Relaxed structures: Ta3W

The outermost plane of W on both faces of a (110) film of Ta3W was replaced by V, Mo or Re. The film has 16 atoms in its cell. They relaxed, at the in-plane lattice that an earlier step gave it.

A (110) film of Ta3W, about 9 Å thick, relaxed in PBEsol:
16
Lattice="4.5854 0 0 0 6.4847 0 0 0 19.878" pbc="T T F"
Ta 2.293 3.242 6.528
Ta 0 1.606 6.585
Ta 0 4.879 6.585
W 2.293 0 6.659
Ta 0 0 8.802
Ta 2.293 1.627 8.794
W 0 3.242 8.771
Ta 2.293 4.858 8.794
W 2.293 0 11.107
Ta 0 1.616 11.084
Ta 2.293 3.242 11.076
Ta 0 4.869 11.084
W 0 3.242 13.219
Ta 2.293 1.637 13.293
Ta 2.293 4.848 13.293
Ta 0 0 13.35

A (110) film of Ta3W, about 9 Å thick, relaxed in r2SCAN:
16
Lattice="4.5854 0 0 0 6.4847 0 0 0 19.878" pbc="T T F"
Ta 0 1.605 6.54
Ta 2.293 3.242 6.466
Ta 0 4.88 6.54
W 2.293 0 6.612
Ta 0 0 8.792
Ta 2.293 1.628 8.784
W 0 3.242 8.764
Ta 2.293 4.857 8.784
W 2.293 0 11.114
Ta 0 1.615 11.094
Ta 2.293 3.242 11.086
Ta 0 4.87 11.094
Ta 2.293 1.638 13.338
W 0 3.242 13.266
Ta 2.293 4.847 13.338
Ta 0 0 13.412

A (110) film of Ta3W, about 9 Å thick, with V for the outermost W, relaxed in PBEsol:
16
Lattice="4.5854 0 0 0 6.4847 0 0 0 19.8222" pbc="T T F"
Ta 2.293 3.242 6.526
Ta 0 1.631 6.59
Ta 0 4.854 6.59
V 2.293 0 6.712
Ta 0 0 8.757
Ta 2.293 1.625 8.765
W 0 3.242 8.754
Ta 2.293 4.86 8.765
W 2.293 0 11.068
Ta 0 1.618 11.057
Ta 2.293 3.242 11.065
Ta 0 4.867 11.057
V 0 3.242 13.11
Ta 2.293 1.611 13.232
Ta 2.293 4.873 13.232
Ta 0 0 13.296

A (110) film of Ta3W, about 9 Å thick, with V for the outermost W, relaxed in r2SCAN:
16
Lattice="4.5854 0 0 0 6.4847 0 0 0 19.8222" pbc="T T F"
Ta 2.293 3.242 6.484
Ta 0 1.631 6.555
Ta 0 4.854 6.555
V 2.293 0 6.682
Ta 0 0 8.737
W 0 3.242 8.742
Ta 2.293 1.627 8.756
Ta 2.293 4.857 8.756
W 2.293 0 11.08
Ta 0 1.615 11.066
Ta 2.293 3.242 11.085
Ta 0 4.87 11.066
V 0 3.242 13.14
Ta 0 0 13.338
Ta 2.293 1.612 13.268
Ta 2.293 4.873 13.268

A (110) film of Ta3W, about 9 Å thick, with Mo for the outermost W, relaxed in PBEsol:
16
Lattice="4.5854 0 0 0 6.4847 0 0 0 19.8222" pbc="T T F"
Ta 2.293 3.242 6.504
Mo 2.293 0 6.626
Ta 0 1.606 6.574
Ta 0 4.878 6.574
W 0 3.242 8.744
Ta 0 0 8.784
Ta 2.293 1.622 8.757
Ta 2.293 4.863 8.757
Ta 2.293 3.242 11.038
W 2.293 0 11.079
Ta 0 1.621 11.065
Ta 0 4.864 11.065
Ta 2.293 1.636 13.248
Mo 0 3.242 13.196
Ta 2.293 4.849 13.248
Ta 0 0 13.319

A (110) film of Ta3W, about 9 Å thick, with Mo for the outermost W, relaxed in r2SCAN:
16
Lattice="4.5854 0 0 0 6.4847 0 0 0 19.8222" pbc="T T F"
Ta 2.293 3.242 6.444
Ta 0 1.604 6.532
Ta 0 4.881 6.532
Mo 2.293 0 6.57
Ta 2.293 1.623 8.748
W 0 3.242 8.737
Ta 2.293 4.862 8.748
Ta 0 0 8.775
Ta 2.293 3.242 11.047
W 2.293 0 11.085
Ta 0 1.62 11.074
Ta 0 4.865 11.074
Ta 2.293 1.638 13.291
Mo 0 3.242 13.252
Ta 2.293 4.846 13.291
Ta 0 0 13.378

A (110) film of Ta3W, about 9 Å thick, with Re for the outermost W, relaxed in PBEsol:
16
Lattice="4.5854 0 0 0 6.4847 0 0 0 19.8222" pbc="T T F"
Ta 0 1.573 6.54
Ta 2.293 3.242 6.49
Ta 0 4.912 6.54
Re 2.293 0 6.692
W 0 3.242 8.73
Ta 0 0 8.789
Ta 2.293 1.626 8.761
Ta 2.293 4.859 8.761
Ta 2.293 3.242 11.033
W 2.293 0 11.092
Ta 0 1.617 11.061
Ta 0 4.868 11.061
Re 0 3.242 13.13
Ta 0 0 13.333
Ta 2.293 1.669 13.282
Ta 2.293 4.815 13.282

A (110) film of Ta3W, about 9 Å thick, with Re for the outermost W, relaxed in r2SCAN:
16
Lattice="4.5854 0 0 0 6.4847 0 0 0 19.8222" pbc="T T F"
Ta 2.293 3.242 6.441
Ta 0 1.571 6.501
Ta 0 4.914 6.501
Re 2.293 0 6.658
W 0 3.242 8.72
Ta 0 0 8.782
Ta 2.293 1.625 8.751
Ta 2.293 4.859 8.751
Ta 2.293 3.242 11.04
W 2.293 0 11.102
Ta 0 1.617 11.071
Ta 0 4.868 11.071
Re 0 3.242 13.164
Ta 2.293 1.671 13.321
Ta 2.293 4.813 13.321
Ta 0 0 13.381
